Relaxed structures: TaNbN2

Biaxial strain was applied to TaNbN2 in the (11-20) plane. Positive strain is tensile. The atoms and the rest of the lattice relaxed, so that the only stress is the imposed one.

TaNbN2 (P-6m2), +1% biaxial strain in the (11-20) plane, relaxed in PBE:
{"group": "Amm2", "cell": {"a": 5.654, "b": 2.958, "c": 5.206}, "sites": [["N", "4c", 0.2484, 0, 0], ["Nb", "2b", 0.5, 0, 0.3327], ["Ta", "2a", 0, 0, 0.6674]]}

TaNbN2 (P-6m2), +2% biaxial strain in the (11-20) plane, relaxed in PBE:
{"group": "Amm2", "cell": {"a": 5.71, "b": 2.941, "c": 5.258}, "sites": [["N", "4c", 0.2483, 0, 0.9999], ["Nb", "2b", 0.5, 0, 0.3325], ["Ta", "2a", 0, 0, 0.6677]]}

TaNbN2 (P-6m2), +3% biaxial strain in the (11-20) plane, relaxed in PBE:
{"group": "Amm2", "cell": {"a": 5.766, "b": 2.926, "c": 5.309}, "sites": [["N", "4c", 0.2482, 0, 0.9999], ["Nb", "2b", 0.5, 0, 0.3331], ["Ta", "2a", 0, 0, 0.6671]]}

TaNbN2 (P-6m2), +3% biaxial strain in the (11-20) plane, other dimensions held, relaxed in PBE:
{"group": "Amm2", "cell": {"a": 5.766, "b": 2.976, "c": 5.309}, "sites": [["N", "4c", 0.248, 0, 0.9999], ["Nb", "2b", 0.5, 0, 0.3333], ["Ta", "2a", 0, 0, 0.6669]]}
